Relaxed structures: Cu2BiInSe4

One point defect at a time was put into Cu2BiInSe4: Se vacancy; Cu-on-In antisite; Se-on-Bi antisite. The perfect cell has 32 atoms. Its lattice was held, and the atoms relaxed.

Cu2BiInSe4 (I-42m), relaxed in r2SCAN:
{"group": "I-42m", "cell": {"a": 5.995, "c": 11.667}, "sites": [["Bi", "2a", 0, 0, 0], ["Cu", "4d", 0, 0.5, 0.25], ["In", "2b", 0, 0, 0.5], ["Se", "8i", 0.2332, 0.2332, 0.6473]]}

A neutral Se vacancy in Cu2BiInSe4 (I-42m), 32-atom cell, relaxed in r2SCAN:
31
Lattice="5.9945 -5.9945 0 -5.9945 -5.9945 0 -5.9945 0 -11.667" pbc="T T T"
In -2.99 -8.999 -11.633
Bi -5.966 -6.023 -11.59
Bi -5.947 -0.048 -11.615
Se -4.481 -10.302 -9.885
Se -7.692 -7.591 -9.902
Se -1.687 -7.508 -9.885
Se -4.398 -4.297 -9.902
Cu -8.687 -5.629 -9.074
Cu -6.36 -3.302 -9.074
Cu -6.129 -8.977 -8.545
Cu -3.012 -5.86 -8.545
Se -4.7 -7.289 -7.555
Se -7.499 -4.49 -7.355
Se -1.328 -4.666 -7.337
In 0.479 -6.474 -6.086
Bi -3.097 -2.897 -6.059
In -6.015 -5.974 -5.758
Bi -3.116 -8.873 -5.648
Se -4.465 -4.487 -4.185
Se -1.508 -1.529 -4.185
Se -1.3 -7.408 -4.122
Se 1.413 -4.694 -4.122
Cu -2.921 -5.997 -2.996
Cu 0.003 -3.073 -2.996
Cu -0.005 -9.031 -2.904
Cu 3.037 -5.99 -2.904
Se -4.421 -7.568 -1.848
Se -1.534 -10.455 -1.652
Se 1.611 -7.605 -1.682
Se -1.548 -4.446 -1.646
In -3.05 -8.939 -0.076

A neutral Se vacancy in Cu2BiInSe4 (I-42m), 32-atom cell, relaxed in PBEsol:
31
Lattice="5.9366 -5.9366 0 -5.9366 -5.9366 0 -5.9366 0 -11.6104" pbc="T T T"
In -8.881 -2.993 -11.578
Bi -5.865 -0.072 -11.572
Bi -5.906 -5.967 -11.505
Se -4.47 -10.189 -9.824
Se -7.646 -7.501 -9.813
Se -1.684 -7.404 -9.824
Se -4.372 -4.227 -9.813
Cu -8.623 -5.543 -9.002
Cu -6.33 -3.25 -9.002
Cu -6.087 -8.871 -8.516
Cu -3.002 -5.786 -8.516
Se -4.676 -7.197 -7.546
Se -1.291 -4.646 -7.334
Se -7.477 -4.396 -7.292
In 0.509 -6.445 -6.101
Bi -3.066 -2.871 -6.048
In -5.975 -5.898 -5.718
Bi -3.133 -8.741 -5.574
Se -1.23 -7.342 -4.101
Se 1.405 -4.707 -4.101
Se -4.4 -4.443 -4.143
Se -1.493 -1.536 -4.143
Cu -2.865 -5.955 -3.011
Cu 0.018 -3.071 -3.011
Cu 0.019 -8.962 -2.875
Cu 3.026 -5.956 -2.875
Se -4.363 -7.51 -1.913
Se -1.506 -10.367 -1.655
Se 1.595 -7.531 -1.68
Se -1.51 -4.426 -1.671
In -3.03 -8.843 -0.082

A neutral Cu-on-In antisite in Cu2BiInSe4 (I-42m), 32-atom cell, relaxed in r2SCAN:
{"group": "I-4m2", "cell": {"a": 8.478, "c": 23.334}, "sites": [["Bi", "4e", 0, 0, 0.2502], ["Bi", "4f", 0, 0.5, 0.5049], ["Cu", "2b", 0, 0, 0.5], ["Cu", "16j", 0.2403, 0.2495, 0.6212], ["In", "2a", 0, 0, 0], ["In", "2c", 0, 0.5, 0.25], ["In", "2d", 0, 0.5, 0.75], ["Se", "8i", 0, 0.2181, 0.5676], ["Se", "8i", 0, 0.2386, 0.0718], ["Se", "8i", 0, 0.2664, 0.3247], ["Se", "8i", 0, 0.2667, 0.8248]]}

A neutral Cu-on-In antisite in Cu2BiInSe4 (I-42m), 32-atom cell, relaxed in PBEsol:
{"group": "I-4m2", "cell": {"a": 8.396, "c": 23.221}, "sites": [["Bi", "4e", 0, 0, 0.2502], ["Bi", "4f", 0, 0.5, 0.5055], ["Cu", "2b", 0, 0, 0.5], ["Cu", "16j", 0.2411, 0.2495, 0.6212], ["In", "2a", 0, 0, 0], ["In", "2c", 0, 0.5, 0.25], ["In", "2d", 0, 0.5, 0.75], ["Se", "8i", 0, 0.2152, 0.5681], ["Se", "8i", 0, 0.2402, 0.0725], ["Se", "8i", 0, 0.266, 0.3259], ["Se", "8i", 0, 0.2661, 0.8261]]}

A neutral Se-on-Bi antisite in Cu2BiInSe4 (I-42m), 32-atom cell, relaxed in r2SCAN:
32
Lattice="5.9945 -5.9945 0 -5.9945 -5.9945 0 -5.9945 0 -11.667" pbc="T T T"
In -2.934 -8.925 -11.586
In -3.029 -3.024 -11.624
Se -4.459 -10.447 -10.018
Se -7.597 -7.59 -9.954
Se -1.498 -7.487 -10.034
Se -4.422 -4.416 -9.892
Cu -6.024 -9.055 -8.75
Cu -2.986 -6.093 -8.839
Cu -9.061 -6.015 -8.751
Cu -6.099 -2.979 -8.837
Se -4.612 -7.446 -7.585
Se -7.452 -4.604 -7.582
Se -1.437 -4.627 -7.532
Se -4.633 -1.43 -7.534
In -6.04 -6.036 -5.87
Bi -3.004 -8.992 -5.823
In 0.01 -5.98 -5.805
Bi -3.012 -3.005 -5.81
Se -1.402 -7.396 -4.1
Se -4.635 -4.635 -4.146
Se 1.414 -4.579 -4.062
Se -1.406 -1.406 -4.084
Cu -0.058 -9.045 -2.908
Cu -3.051 -6.054 -2.907
Cu 2.982 -6.01 -2.826
Cu -0.017 -3.013 -2.826
Se -1.602 -10.426 -1.653
Se -4.436 -7.594 -1.654
Se 1.572 -7.646 -1.696
Se -1.654 -4.422 -1.693
Se -5.52 -5.515 -0.357
Bi -0.003 -5.997 -0.012

A neutral Se-on-Bi antisite in Cu2BiInSe4 (I-42m), 32-atom cell, relaxed in PBEsol:
32
Lattice="5.9366 -5.9366 0 -5.9366 -5.9366 0 -5.9366 0 -11.6104" pbc="T T T"
In -2.996 -2.991 -11.575
In -2.914 -8.848 -11.516
Se -1.45 -7.379 -10.003
Se -4.423 -10.352 -9.931
Se -7.511 -7.502 -9.893
Se -4.369 -4.36 -9.815
Cu -2.939 -6.02 -8.794
Cu -6.029 -2.932 -8.791
Cu -5.963 -8.953 -8.707
Cu -8.961 -5.953 -8.707
Se -4.548 -7.365 -7.583
Se -7.375 -4.54 -7.578
Se -1.419 -4.575 -7.518
Se -4.581 -1.412 -7.52
In -5.981 -5.975 -5.854
Bi -2.975 -8.902 -5.796
In 0.014 -5.918 -5.769
Bi -2.982 -2.976 -5.781
Se -1.392 -7.331 -4.05
Se -4.592 -4.593 -4.102
Se 1.408 -4.53 -4.008
Se -1.392 -1.394 -4.042
Cu -0.062 -8.974 -2.897
Cu -3.034 -6.001 -2.898
Cu 2.938 -5.977 -2.819
Cu -0.04 -3.001 -2.819
Se -1.583 -10.355 -1.664
Se 1.545 -7.592 -1.705
Se -4.421 -7.517 -1.666
Se -1.656 -4.391 -1.703
Se -5.505 -5.501 -0.327
Bi 0.012 -5.924 -0.014
